Relaxed structures: MgCd3Hg2Te6

A uniaxial stress strained MgCd3Hg2Te6 along [1-100]. Positive strain is tensile. Indices refer to the conventional cell of the ordered crystal (P3m1). The atoms and the rest of the lattice relaxed, so that the only stress is the imposed one.

MgCd3Hg2Te6 (P3m1), +1.2% uniaxial strain along [1-100], relaxed in r2SCAN:
{"group": "Cm", "cell": {"a": 8.112, "b": 4.602, "c": 22.672, "beta": 90.0}, "sites": [["Cd", "2a", 0.1673, 0.5, 0.9986], ["Cd", "2a", 0.3323, 0, 0.502], ["Cd", "2a", 0.3329, 0, 0.8317], ["Hg", "2a", 0.1681, 0.5, 0.3343], ["Hg", "2a", 0.3323, 0, 0.1665], ["Mg", "2a", 0.1671, 0.5, 0.6657], ["Te", "2a", 0.1634, 0.5, 0.4603], ["Te", "2a", 0.1635, 0.5, 0.1243], ["Te", "2a", 0.1639, 0.5, 0.7896], ["Te", "2a", 0.336, 0, 0.6277], ["Te", "2a", 0.3362, 0, 0.9572], ["Te", "2a", 0.337, 0, 0.2922]]}

MgCd3Hg2Te6 (P3m1), +1.2% uniaxial strain along [1-100], relaxed in PBEsol:
{"group": "Cm", "cell": {"a": 8.039, "b": 4.561, "c": 22.453, "beta": 90.0}, "sites": [["Cd", "2a", 0.1672, 0.5, 0.9988], ["Cd", "2a", 0.3325, 0, 0.5015], ["Cd", "2a", 0.3328, 0, 0.8322], ["Hg", "2a", 0.1676, 0.5, 0.334], ["Hg", "2a", 0.3327, 0, 0.1663], ["Mg", "2a", 0.1673, 0.5, 0.6658], ["Te", "2a", 0.1635, 0.5, 0.46], ["Te", "2a", 0.1637, 0.5, 0.1244], ["Te", "2a", 0.1637, 0.5, 0.7904], ["Te", "2a", 0.3362, 0, 0.9576], ["Te", "2a", 0.3363, 0, 0.627], ["Te", "2a", 0.3366, 0, 0.292]]}

MgCd3Hg2Te6 (P3m1), +2.4% uniaxial strain along [1-100], relaxed in r2SCAN:
{"group": "Cm", "cell": {"a": 8.208, "b": 4.578, "c": 22.609, "beta": 90.0}, "sites": [["Cd", "2a", 0.1678, 0.5, 0.9984], ["Cd", "2a", 0.3312, 0, 0.5019], ["Cd", "2a", 0.3325, 0, 0.8315], ["Hg", "2a", 0.1698, 0.5, 0.3341], ["Hg", "2a", 0.3313, 0, 0.1663], ["Mg", "2a", 0.1676, 0.5, 0.6655], ["Te", "2a", 0.1602, 0.5, 0.4605], ["Te", "2a", 0.1605, 0.5, 0.1244], ["Te", "2a", 0.1614, 0.5, 0.7898], ["Te", "2a", 0.3384, 0, 0.6279], ["Te", "2a", 0.3389, 0, 0.9574], ["Te", "2a", 0.3405, 0, 0.2924]]}

MgCd3Hg2Te6 (P3m1), +2.4% uniaxial strain along [1-100], relaxed in PBEsol:
{"group": "Cm", "cell": {"a": 8.134, "b": 4.536, "c": 22.389, "beta": 90.01}, "sites": [["Cd", "2a", 0.1678, 0.5, 0.9985], ["Cd", "2a", 0.3312, 0, 0.5014], ["Cd", "2a", 0.3321, 0, 0.832], ["Hg", "2a", 0.1692, 0.5, 0.3338], ["Hg", "2a", 0.3316, 0, 0.1661], ["Mg", "2a", 0.1681, 0.5, 0.6656], ["Te", "2a", 0.1601, 0.5, 0.4602], ["Te", "2a", 0.1606, 0.5, 0.1245], ["Te", "2a", 0.161, 0.5, 0.7906], ["Te", "2a", 0.3389, 0, 0.9578], ["Te", "2a", 0.3392, 0, 0.6273], ["Te", "2a", 0.3402, 0, 0.2922]]}

MgCd3Hg2Te6 (P3m1), +3.6% uniaxial strain along [1-100], relaxed in r2SCAN:
{"group": "Cm", "cell": {"a": 8.304, "b": 4.556, "c": 22.542, "beta": 90.0}, "sites": [["Cd", "2a", 0.1683, 0.5, 0.9982], ["Cd", "2a", 0.3303, 0, 0.5017], ["Cd", "2a", 0.3321, 0, 0.8313], ["Hg", "2a", 0.1711, 0.5, 0.3339], ["Hg", "2a", 0.3304, 0, 0.166], ["Mg", "2a", 0.1679, 0.5, 0.6654], ["Te", "2a", 0.1574, 0.5, 0.4607], ["Te", "2a", 0.1578, 0.5, 0.1246], ["Te", "2a", 0.1591, 0.5, 0.7899], ["Te", "2a", 0.3406, 0, 0.6281], ["Te", "2a", 0.3413, 0, 0.9575], ["Te", "2a", 0.3436, 0, 0.2926]]}

MgCd3Hg2Te6 (P3m1), +3.6% uniaxial strain along [1-100], relaxed in PBEsol:
{"group": "Cm", "cell": {"a": 8.229, "b": 4.512, "c": 22.331, "beta": 90.01}, "sites": [["Cd", "2a", 0.1681, 0.5, 0.9983], ["Cd", "2a", 0.3306, 0, 0.5013], ["Cd", "2a", 0.3317, 0, 0.8317], ["Hg", "2a", 0.1694, 0.5, 0.3337], ["Hg", "2a", 0.3316, 0, 0.1658], ["Mg", "2a", 0.1686, 0.5, 0.6655], ["Te", "2a", 0.1575, 0.5, 0.4604], ["Te", "2a", 0.1584, 0.5, 0.1247], ["Te", "2a", 0.1586, 0.5, 0.7908], ["Te", "2a", 0.3412, 0, 0.9579], ["Te", "2a", 0.3417, 0, 0.6276], ["Te", "2a", 0.3426, 0, 0.2924]]}

MgCd3Hg2Te6 (P3m1), +3.6% uniaxial strain along [1-100], other dimensions held, relaxed in r2SCAN:
{"group": "Cm", "cell": {"a": 8.304, "b": 4.628, "c": 22.73, "beta": 90.0}, "sites": [["Cd", "2a", 0.1679, 0.5, 0.0017], ["Cd", "2a", 0.3314, 0, 0.4984], ["Cd", "2a", 0.3325, 0, 0.1685], ["Hg", "2a", 0.1697, 0.5, 0.6662], ["Hg", "2a", 0.3311, 0, 0.834], ["Mg", "2a", 0.1675, 0.5, 0.3345], ["Te", "2a", 0.1606, 0.5, 0.5394], ["Te", "2a", 0.1607, 0.5, 0.8754], ["Te", "2a", 0.1616, 0.5, 0.2099], ["Te", "2a", 0.3382, 0, 0.372], ["Te", "2a", 0.3387, 0, 0.0424], ["Te", "2a", 0.3401, 0, 0.7075]]}

MgCd3Hg2Te6 (P3m1), +3.6% uniaxial strain along [1-100], other dimensions held, relaxed in PBEsol:
{"group": "Cm", "cell": {"a": 8.229, "b": 4.586, "c": 22.511, "beta": 90.0}, "sites": [["Cd", "2a", 0.1676, 0.5, 0.0016], ["Cd", "2a", 0.3318, 0, 0.4989], ["Cd", "2a", 0.3323, 0, 0.1681], ["Hg", "2a", 0.1682, 0.5, 0.6664], ["Hg", "2a", 0.3323, 0, 0.8342], ["Mg", "2a", 0.1678, 0.5, 0.3344], ["Te", "2a", 0.1608, 0.5, 0.5397], ["Te", "2a", 0.1613, 0.5, 0.8753], ["Te", "2a", 0.1613, 0.5, 0.209], ["Te", "2a", 0.3386, 0, 0.042], ["Te", "2a", 0.3387, 0, 0.3727], ["Te", "2a", 0.3393, 0, 0.7077]]}
